Relaxed structures: FePtPdNi

Biaxial strain was applied to FePtPdNi in the (001) plane. Positive strain is tensile. Indices refer to the conventional cell of the ordered crystal (Pmm2). The atoms and the rest of the lattice relaxed, so that the only stress is the imposed one.

FePtPdNi (Pmm2), +1.2% biaxial strain in the (001) plane, spin-polarized, relaxed in PBE (VASP):
{"group": "Pmm2", "cell": {"a": 3.802, "b": 3.856, "c": 11.269}, "sites": [["Fe", "1a", 0, 0, 0.0063], ["Fe", "1a", 0, 0, 0.3288], ["Fe", "1a", 0, 0, 0.6647], ["Ni", "1b", 0, 0.5, 0.4969], ["Ni", "1c", 0.5, 0, 0.1612], ["Ni", "1d", 0.5, 0.5, 0.0054], ["Pd", "1b", 0, 0.5, 0.1587], ["Pd", "1b", 0, 0.5, 0.8443], ["Pd", "1c", 0.5, 0, 0.843], ["Pt", "1c", 0.5, 0, 0.4971], ["Pt", "1d", 0.5, 0.5, 0.3285], ["Pt", "1d", 0.5, 0.5, 0.6654]]}

FePtPdNi (Pmm2), +2.4% biaxial strain in the (001) plane, spin-polarized, relaxed in PBE (VASP):
{"group": "Pmm2", "cell": {"a": 3.847, "b": 3.902, "c": 11.104}, "sites": [["Fe", "1a", 0, 0, 0.0065], ["Fe", "1a", 0, 0, 0.3286], ["Fe", "1a", 0, 0, 0.6646], ["Ni", "1b", 0, 0.5, 0.4969], ["Ni", "1c", 0.5, 0, 0.1611], ["Ni", "1d", 0.5, 0.5, 0.0055], ["Pd", "1b", 0, 0.5, 0.1584], ["Pd", "1b", 0, 0.5, 0.8445], ["Pd", "1c", 0.5, 0, 0.8432], ["Pt", "1c", 0.5, 0, 0.497], ["Pt", "1d", 0.5, 0.5, 0.3284], ["Pt", "1d", 0.5, 0.5, 0.6653]]}

FePtPdNi (Pmm2), +3.6% biaxial strain in the (001) plane, spin-polarized, relaxed in PBE (VASP):
{"group": "Pmm2", "cell": {"a": 3.892, "b": 3.947, "c": 10.936}, "sites": [["Fe", "1a", 0, 0, 0.0067], ["Fe", "1a", 0, 0, 0.3285], ["Fe", "1a", 0, 0, 0.6645], ["Ni", "1b", 0, 0.5, 0.4968], ["Ni", "1c", 0.5, 0, 0.1609], ["Ni", "1d", 0.5, 0.5, 0.0057], ["Pd", "1b", 0, 0.5, 0.1581], ["Pd", "1b", 0, 0.5, 0.8447], ["Pd", "1c", 0.5, 0, 0.8435], ["Pt", "1c", 0.5, 0, 0.497], ["Pt", "1d", 0.5, 0.5, 0.3282], ["Pt", "1d", 0.5, 0.5, 0.6653]]}

FePtPdNi (Pmm2), +3.6% biaxial strain in the (001) plane, other dimensions held, spin-polarized, relaxed in PBE (VASP):
{"group": "Pmm2", "cell": {"a": 3.892, "b": 3.947, "c": 11.437}, "sites": [["Fe", "1a", 0, 0, 0.006], ["Fe", "1a", 0, 0, 0.3298], ["Fe", "1a", 0, 0, 0.6637], ["Ni", "1b", 0, 0.5, 0.497], ["Ni", "1c", 0.5, 0, 0.1621], ["Ni", "1d", 0.5, 0.5, 0.0053], ["Pd", "1b", 0, 0.5, 0.159], ["Pd", "1b", 0, 0.5, 0.844], ["Pd", "1c", 0.5, 0, 0.8424], ["Pt", "1c", 0.5, 0, 0.4971], ["Pt", "1d", 0.5, 0.5, 0.3292], ["Pt", "1d", 0.5, 0.5, 0.6645]]}
